Relaxed structures: CmSi2

In CmSi2, every Cm atom was replaced by La, Ce or Eu. Each began in the structure of CmSi2, and the atoms and the lattice relaxed within its symmetry.

CmSi2 (I41/amd), spin-polarized, relaxed in PBEsol:
{"group": "I4_1/amd", "origin": 2, "cell": {"a": 3.968, "c": 13.994}, "sites": [["Cm", "4b", 0, 0.25, 0.375], ["Si", "8e", 0, 0.25, 0.7924]]}

CmSi2 (I41/amd), spin-polarized, relaxed in r2SCAN:
{"group": "I4_1/amd", "origin": 2, "cell": {"a": 4.11, "c": 13.844}, "sites": [["Cm", "4b", 0, 0.25, 0.375], ["Si", "8e", 0, 0.25, 0.7908]]}

CmSi2 (I41/amd), spin-polarized, relaxed in HSE06 (doubtful: it relaxed to a cell whose proportions differ from the given one's by over 8%):
{"group": "I4_1/amd", "origin": 2, "cell": {"a": 4.236, "c": 13.286}, "sites": [["Cm", "4b", 0, 0.25, 0.375], ["Si", "8e", 0, 0.25, 0.7889]]}

LaSi2 (I41/amd), relaxed in HSE06:
{"group": "I4_1/amd", "origin": 2, "cell": {"a": 4.385, "c": 13.521}, "sites": [["La", "4b", 0, 0.25, 0.375], ["Si", "8e", 0, 0.25, 0.789]]}

CeSi2 (I41/amd), relaxed in HSE06:
{"group": "I4_1/amd", "origin": 2, "cell": {"a": 4.014, "c": 14.205}, "sites": [["Ce", "4b", 0, 0.25, 0.375], ["Si", "8e", 0, 0.25, 0.7923]]}

EuSi2 (I41/amd), spin-polarized, relaxed in PBEsol:
{"group": "I4_1/amd", "origin": 2, "cell": {"a": 4.14, "c": 13.705}, "sites": [["Eu", "4b", 0, 0.25, 0.375], ["Si", "8e", 0, 0.25, 0.7911]]}

EuSi2 (I41/amd), spin-polarized, relaxed in r2SCAN:
{"group": "I4_1/amd", "origin": 2, "cell": {"a": 4.264, "c": 13.667}, "sites": [["Eu", "4b", 0, 0.25, 0.375], ["Si", "8e", 0, 0.25, 0.7908]]}

EuSi2 (I41/amd), spin-polarized, relaxed in HSE06:
{"group": "I4_1/amd", "origin": 2, "cell": {"a": 4.305, "c": 13.679}, "sites": [["Eu", "4a", 0, 0.25, 0.875], ["Si", "8e", 0, 0.25, 0.2908]]}

LaSi2 (I41/amd), held on the lattice of CmSi2, relaxed in PBEsol:
{"group": "I4_1/amd", "origin": 2, "cell": {"a": 3.968, "c": 13.997}, "sites": [["La", "4b", 0, 0.25, 0.375], ["Si", "8e", 0, 0.25, 0.7917]]}

LaSi2 (I41/amd), held on the lattice of CmSi2, relaxed in r2SCAN:
{"group": "I4_1/amd", "origin": 2, "cell": {"a": 4.109, "c": 13.846}, "sites": [["La", "4b", 0, 0.25, 0.375], ["Si", "8e", 0, 0.25, 0.7912]]}

LaSi2 (I41/amd), held on the lattice of CmSi2, relaxed in HSE06 (doubtful: it relaxed to a cell whose proportions differ from the given one's by over 8%):
{"group": "I4_1/amd", "origin": 2, "cell": {"a": 4.236, "c": 13.286}, "sites": [["La", "4b", 0, 0.25, 0.375], ["Si", "8e", 0, 0.25, 0.7894]]}
